Relaxed structures: HfV2SnS8

Sheets with different numbers of (100) layers were taken from layered HfV2SnS8, stacked as in the bulk. Indices refer to the conventional cell of the ordered crystal (Pm). Each sheet stands free in vacuum, and its atoms and in-plane lattice relaxed.

HfV2SnS8 (Pm), spin-polarized, relaxed in rVV10 (our DFT code):
{"group": "Pm", "cell": {"a": 5.749, "b": 3.51, "c": 12.274, "beta": 90.38}, "sites": [["Hf", "1a", 0.0074, 0, 0.4868], ["S", "1a", 0.2462, 0, 0.3141], ["S", "1a", 0.2475, 0, 0.8558], ["S", "1a", 0.7436, 0, 0.6619], ["S", "1a", 0.7454, 0, 0.1695], ["S", "1b", 0.245, 0.5, 0.0851], ["S", "1b", 0.2654, 0.5, 0.576], ["S", "1b", 0.7478, 0.5, 0.3998], ["S", "1b", 0.7591, 0.5, 0.936], ["Sn", "1b", 0.0027, 0.5, 0.755], ["V", "1a", 0.9863, 0, 0.0224], ["V", "1b", 0.0038, 0.5, 0.2376]]}

HfV2SnS8 (Pm), spin-polarized, relaxed in BEEF-vdW (VASP) (doubtful: it relaxed to a cell whose proportions differ from the given one's by over 8%):
{"group": "Pm", "cell": {"a": 6.262, "b": 3.493, "c": 12.179, "beta": 90.23}, "sites": [["Hf", "1a", 0.0134, 0, 0.4877], ["S", "1a", 0.2226, 0, 0.8533], ["S", "1a", 0.2278, 0, 0.3131], ["S", "1a", 0.764, 0, 0.6604], ["S", "1a", 0.7666, 0, 0.1704], ["S", "1b", 0.2217, 0.5, 0.0833], ["S", "1b", 0.2463, 0.5, 0.5775], ["S", "1b", 0.7745, 0.5, 0.4014], ["S", "1b", 0.776, 0.5, 0.936], ["Sn", "1b", 0.997, 0.5, 0.7555], ["V", "1a", 0.9865, 0, 0.0226], ["V", "1b", 0.0036, 0.5, 0.2387]]}

A sheet of HfV2SnS8 (Pm), 1 layer, spin-polarized, relaxed in r2SCAN+D3(BJ) (our DFT code):
12
Lattice="3.4826 0 0 0 12.0365 0 0 0 16" pbc="T T F"
S 1.741 0.785 6.548
S 0 4.092 6.504
S 0 9.969 6.531
S 1.741 7.183 6.604
Sn 1.741 2.934 7.928
V 0 11.785 7.869
V 1.741 9.149 8.004
Hf 0 6.147 8.102
S 0 1.796 9.333
S 1.741 11.061 9.327
S 0 8.286 9.405
S 1.741 5.05 9.534

A sheet of HfV2SnS8 (Pm), 1 layer, spin-polarized, relaxed in rVV10 (our DFT code):
12
Lattice="3.5019 0 0 0 12.2115 0 0 0 16" pbc="T T F"
S 1.751 0.769 6.516
S 0 4.182 6.476
S 0 10.102 6.501
S 1.751 7.294 6.6
Sn 1.751 2.977 7.911
V 0 11.933 7.856
V 1.751 9.297 8.011
Hf 0 6.256 8.125
S 0 1.79 9.339
S 1.751 11.225 9.348
S 0 8.417 9.443
S 1.751 5.133 9.564

A sheet of HfV2SnS8 (Pm), 1 layer, spin-polarized, relaxed in BEEF-vdW (VASP):
12
Lattice="3.4881 0 0 0 12.1513 0 0 0 16" pbc="T T F"
S 1.744 0.768 6.541
S 0 4.149 6.484
S 0 10.062 6.51
S 1.744 7.258 6.596
Sn 1.744 2.966 7.92
V 0 11.875 7.876
V 1.744 9.25 8.004
Hf 0 6.224 8.104
S 0 1.791 9.34
S 0 8.367 9.423
S 1.744 11.161 9.351
S 1.744 5.113 9.542

A sheet of HfV2SnS8 (Pm), 2 layers, spin-polarized, relaxed in r2SCAN+D3(BJ) (our DFT code):
24
Lattice="3.4826 0 0 0 12.045 0 0 0 21.7475" pbc="T T F"
S 0 4.057 6.45
S 1.741 7.223 6.534
S 1.741 0.753 6.588
S 0 9.998 6.561
Sn 1.741 2.929 7.903
V 0 11.788 7.941
Hf 0 6.148 7.991
V 1.741 9.159 8.02
S 0 1.809 9.336
S 1.741 5.067 9.439
S 0 8.243 9.377
S 1.741 11.038 9.381
S 1.741 0.857 12.315
S 0 4.127 12.319
S 0 10.019 12.259
S 1.741 7.211 12.362
V 0 11.839 13.582
V 1.741 9.192 13.721
Sn 1.741 2.996 13.754
Hf 0 6.203 13.881
S 1.741 11.104 15.049
S 0 1.815 15.115
S 0 8.355 15.143
S 1.741 5.118 15.327

A sheet of HfV2SnS8 (Pm), 2 layers, spin-polarized, relaxed in rVV10 (our DFT code):
24
Lattice="3.5043 0 0 0 12.2305 0 0 0 21.7475" pbc="T T F"
S 0 4.147 6.417
S 1.752 7.356 6.507
S 0 10.158 6.532
S 1.752 0.75 6.565
Sn 1.752 2.983 7.896
V 0 11.959 7.938
Hf 0 6.266 7.982
V 1.752 9.319 8.022
S 0 1.809 9.358
S 0 8.377 9.4
S 1.752 11.209 9.406
S 1.752 5.173 9.454
S 0 10.159 12.241
S 1.752 0.827 12.295
S 0 4.205 12.283
S 1.752 7.328 12.35
V 0 11.993 13.594
Sn 1.752 3.038 13.739
V 1.752 9.351 13.736
Hf 0 6.312 13.888
S 0 1.804 15.127
S 1.752 11.265 15.092
S 0 8.48 15.182
S 1.752 5.201 15.347

A sheet of HfV2SnS8 (Pm), 2 layers, spin-polarized, relaxed in BEEF-vdW (VASP):
24
Lattice="3.4894 0 0 0 12.1662 0 0 0 21.7475" pbc="T T F"
S 0 4.139 6.187
S 1.745 0.758 6.29
S 1.745 7.292 6.292
S 0 10.091 6.261
Sn 1.745 2.97 7.638
V 0 11.893 7.645
V 1.745 9.264 7.75
Hf 0 6.232 7.778
S 0 1.808 9.076
S 0 8.352 9.144
S 1.745 11.166 9.112
S 1.745 5.132 9.224
S 0 4.18 12.533
S 0 10.109 12.512
S 1.745 0.82 12.568
S 1.745 7.291 12.613
V 0 11.928 13.872
Sn 1.745 3.016 13.979
V 1.745 9.302 14.005
Hf 0 6.271 14.129
S 0 1.817 15.376
S 0 8.424 15.432
S 1.745 11.208 15.354
S 1.745 5.168 15.579
